Crystal record: Mn3Au2Al (Fd-3m)

The starting structure is that of Zr3Au2Al (Fd-3m), with Zr replaced by Mn.

Method
VASP relaxed the atoms and the lattice in PBE, with PBE PAW potentials (Al, Mn_pv, Au), a 520 eV cutoff, Gaussian smearing of 0.1 eV and 4×4×4 k-points along the computed cell's own vectors. The spins are collinear and spin–orbit coupling is left out, so no moment has an orbital part. An atom's moment is the part within a sphere round it, so the atoms' moments needn't add up to the cell's. In a test, such moments on V to Ni lay typically 0.2 to 0.4 μB from measured ordered moments. In a test, a search of spin orders like the one below ended with antiparallel spins for three in four known antiferromagnets, and with parallel ones for seven in eight ferromagnets.

Computing times, on virtual CPUs of a shared Intel Xeon server
Method | k-points | Work | Runs | Total CPU time
PBE (VASP) | 4×4×4 | 1 cell of 24 atoms, relaxed | 4 | 4.4 h
A total includes any relaxation, mostly from another method's geometry, and further runs for band edges, spin states, other properties or references, whose cells and meshes can differ.

The PBE formation energy is against the pure elements, each relaxed by the same method, and has no fitted corrections. In a test on known compounds, such values lay typically 0.05 eV per atom from measured enthalpies, and over 0.18 in one case of ten.

Structure
The crystal is cubic (Fd-3m). Its 24-atom cell in fractional coordinates:
a, b, c = 8.283, 8.283, 8.283 Å; α, β, γ = 60°, 60°, 60°
Al 0.625 0.125 0.125
Al 0.125 0.625 0.125
Al 0.125 0.125 0.625
Al 0.125 0.125 0.125
Mn 0.3141 0.3141 0.6859
Mn 0.6859 0.6859 0.3141
Mn 0.3141 0.6859 0.3141
Mn 0.6859 0.3141 0.6859
Mn 0.6859 0.3141 0.3141
Mn 0.3141 0.6859 0.6859
Mn 0.9359 0.9359 0.5641
Mn 0.5641 0.5641 0.9359
Mn 0.9359 0.5641 0.9359
Mn 0.5641 0.9359 0.5641
Mn 0.5641 0.9359 0.9359
Mn 0.9359 0.5641 0.5641
Au 0.277 0.9077 0.9077
Au 0.9077 0.277 0.9077
Au 0.9077 0.9077 0.277
Au 0.9077 0.9077 0.9077
Au 0.973 0.3423 0.3423
Au 0.3423 0.973 0.3423
Au 0.3423 0.3423 0.973
Au 0.3423 0.3423 0.3423

Spin moments in μB, in the same order of atoms:
PBE: −0.06 −0.06 −0.06 −0.06 3.82 3.82 3.82 3.82 3.82 3.82 3.82 3.82 3.82 3.82 3.82 3.82 0.03 0.03 0.03 0.03 0.03 0.03 0.03 0.03

Results
Property | Method and value
Net spin moment of the 24-atom cell | PBE gives 47.00 μB
Formation energy | PBE gives 0.027 eV/atom
Volume | PBE gives 16.75 Å³ per atom

In PBE the state given has parallel spins, and no gap or one of under 0.1 eV. Its spins started with sizes of 4 μB on Mn. The crystal was first relaxed from a start with parallel spins, and two other patterns of signs were then tried at that geometry. The first state is the one given. The nearest other had antiparallel spins that cancel, and lay 2 meV per atom of Mn above it. So small a difference leaves the true order open. The relaxation kept the symmetry of the atoms and their starting spins. Any distortions of under 0.02 Å were then averaged out.

As the formation energy is positive, the crystal is unstable against its elements in this method.